Relaxed structures: Ba2CaPbTe4

In Ba2CaPbTe4, every Te atom was replaced by S or Se. Each began in the structure of Ba2CaPbTe4, and the atoms and the lattice relaxed within its symmetry.

Ba2CaPbTe4 (P2/m), relaxed in optPBE-vdW (VASP):
{"group": "P2/m", "cell": {"a": 8.293, "b": 4.803, "c": 8.344, "beta": 109.45}, "sites": [["Ba", "1a", 0, 0, 0], ["Ba", "1f", 0, 0.5, 0.5], ["Ca", "1e", 0.5, 0.5, 0], ["Pb", "1g", 0.5, 0, 0.5], ["Te", "2m", 0.2722, 0, 0.7621], ["Te", "2n", 0.2692, 0.5, 0.2511]]}

Ba2CaPbTe4 (P2/m), relaxed in r2SCAN+rVV10 (our DFT code):
{"group": "P2/m", "cell": {"a": 8.22, "b": 4.75, "c": 8.253, "beta": 109.4}, "sites": [["Ba", "1a", 0, 0, 0], ["Ba", "1f", 0, 0.5, 0.5], ["Ca", "1e", 0.5, 0.5, 0], ["Pb", "1g", 0.5, 0, 0.5], ["Te", "2m", 0.2732, 0, 0.7614], ["Te", "2n", 0.2709, 0.5, 0.2528]]}

Ba2CaPbS4 (P2/m), relaxed in PBEsol (our DFT code):
{"group": "P2/m", "cell": {"a": 7.383, "b": 4.283, "c": 7.45, "beta": 109.42}, "sites": [["Ba", "1a", 0, 0, 0], ["Ba", "1f", 0, 0.5, 0.5], ["Ca", "1e", 0.5, 0.5, 0], ["Pb", "1g", 0.5, 0, 0.5], ["S", "2m", 0.2718, 0, 0.7642], ["S", "2n", 0.2672, 0.5, 0.2477]]}

Ba2CaPbS4 (P2/m), relaxed in LDA (GPAW):
{"group": "P2/m", "cell": {"a": 7.318, "b": 4.247, "c": 7.393, "beta": 109.42}, "sites": [["Ba", "1a", 0, 0, 0], ["Ba", "1f", 0, 0.5, 0.5], ["Ca", "1e", 0.5, 0.5, 0], ["Pb", "1g", 0.5, 0, 0.5], ["S", "2m", 0.2737, 0, 0.7649], ["S", "2n", 0.2691, 0.5, 0.2484]]}

Ba2CaPbS4 (P2/m), relaxed in optPBE-vdW (VASP):
{"group": "P2/m", "cell": {"a": 7.509, "b": 4.357, "c": 7.574, "beta": 109.44}, "sites": [["Ba", "1a", 0, 0, 0], ["Ba", "1f", 0, 0.5, 0.5], ["Ca", "1e", 0.5, 0.5, 0], ["Pb", "1g", 0.5, 0, 0.5], ["S", "2m", 0.2713, 0, 0.7648], ["S", "2n", 0.2666, 0.5, 0.2467]]}

Ba2CaPbS4 (P2/m), relaxed in r2SCAN+rVV10 (our DFT code):
{"group": "P2/m", "cell": {"a": 7.449, "b": 4.315, "c": 7.507, "beta": 109.4}, "sites": [["Ba", "1a", 0, 0, 0], ["Ba", "1f", 0, 0.5, 0.5], ["Ca", "1e", 0.5, 0.5, 0], ["Pb", "1g", 0.5, 0, 0.5], ["S", "2m", 0.2726, 0, 0.7644], ["S", "2n", 0.2683, 0.5, 0.2482]]}

Ba2CaPbSe4 (P2/m), relaxed in LDA (GPAW):
{"group": "P2/m", "cell": {"a": 7.578, "b": 4.397, "c": 7.65, "beta": 109.43}, "sites": [["Ba", "1a", 0, 0, 0], ["Ba", "1f", 0, 0.5, 0.5], ["Ca", "1e", 0.5, 0.5, 0], ["Pb", "1g", 0.5, 0, 0.5], ["Se", "2m", 0.2738, 0, 0.7638], ["Se", "2n", 0.2697, 0.5, 0.2498]]}

Ba2CaPbSe4 (P2/m), relaxed in optPBE-vdW (VASP):
{"group": "P2/m", "cell": {"a": 7.791, "b": 4.522, "c": 7.86, "beta": 109.46}, "sites": [["Ba", "1a", 0, 0, 0], ["Ba", "1f", 0, 0.5, 0.5], ["Ca", "1e", 0.5, 0.5, 0], ["Pb", "1g", 0.5, 0, 0.5], ["Se", "2m", 0.2714, 0, 0.7638], ["Se", "2n", 0.2672, 0.5, 0.2482]]}

Ba2CaPbSe4 (P2/m), relaxed in r2SCAN+rVV10 (our DFT code):
{"group": "P2/m", "cell": {"a": 7.715, "b": 4.47, "c": 7.772, "beta": 109.42}, "sites": [["Ba", "1a", 0, 0, 0], ["Ba", "1f", 0, 0.5, 0.5], ["Ca", "1e", 0.5, 0.5, 0], ["Pb", "1g", 0.5, 0, 0.5], ["Se", "2m", 0.2726, 0, 0.7633], ["Se", "2n", 0.2688, 0.5, 0.2496]]}

Ba2CaPbSe4 (P2/m), held on the lattice of Ba2CaPbTe4, relaxed in r2SCAN (our DFT code):
{"group": "P2/m", "cell": {"a": 8.272, "b": 4.782, "c": 8.305, "beta": 109.42}, "sites": [["Ba", "1a", 0, 0, 0], ["Ba", "1f", 0, 0.5, 0.5], ["Ca", "1e", 0.5, 0.5, 0], ["Pb", "1g", 0.5, 0, 0.5], ["Se", "2m", 0.2691, 0, 0.7608], ["Se", "2n", 0.2666, 0.5, 0.2502]]}

Ba2CaPbSe4 (P2/m), held on the lattice of Ba2CaPbTe4, relaxed in PBEsol (our DFT code):
{"group": "P2/m", "cell": {"a": 8.135, "b": 4.708, "c": 8.183, "beta": 109.42}, "sites": [["Ba", "1a", 0, 0, 0], ["Ba", "1f", 0, 0.5, 0.5], ["Ca", "1e", 0.5, 0.5, 0], ["Pb", "1g", 0.5, 0, 0.5], ["Se", "2m", 0.269, 0, 0.7605], ["Se", "2n", 0.2663, 0.5, 0.2505]]}

Ba2CaPbSe4 (P2/m), held on the lattice of Ba2CaPbTe4, relaxed in LDA (GPAW):
{"group": "P2/m", "cell": {"a": 8.056, "b": 4.658, "c": 8.099, "beta": 109.4}, "sites": [["Ba", "1a", 0, 0, 0], ["Ba", "1f", 0, 0.5, 0.5], ["Ca", "1e", 0.5, 0.5, 0], ["Pb", "1g", 0.5, 0, 0.5], ["Se", "2m", 0.2706, 0, 0.7612], ["Se", "2n", 0.2679, 0.5, 0.2509]]}

Ba2CaPbSe4 (P2/m), held on the lattice of Ba2CaPbTe4, relaxed in optPBE-vdW (VASP):
{"group": "P2/m", "cell": {"a": 8.293, "b": 4.803, "c": 8.344, "beta": 109.45}, "sites": [["Ba", "1a", 0, 0, 0], ["Ba", "1f", 0, 0.5, 0.5], ["Ca", "1e", 0.5, 0.5, 0], ["Pb", "1g", 0.5, 0, 0.5], ["Se", "2m", 0.2682, 0, 0.7617], ["Se", "2n", 0.2651, 0.5, 0.2483]]}

Ba2CaPbSe4 (P2/m), held on the lattice of Ba2CaPbTe4, relaxed in r2SCAN+rVV10 (our DFT code):
{"group": "P2/m", "cell": {"a": 8.221, "b": 4.75, "c": 8.253, "beta": 109.41}, "sites": [["Ba", "1a", 0, 0, 0], ["Ba", "1f", 0, 0.5, 0.5], ["Ca", "1e", 0.5, 0.5, 0], ["Pb", "1g", 0.5, 0, 0.5], ["Se", "2m", 0.2694, 0, 0.7609], ["Se", "2n", 0.2669, 0.5, 0.2504]]}
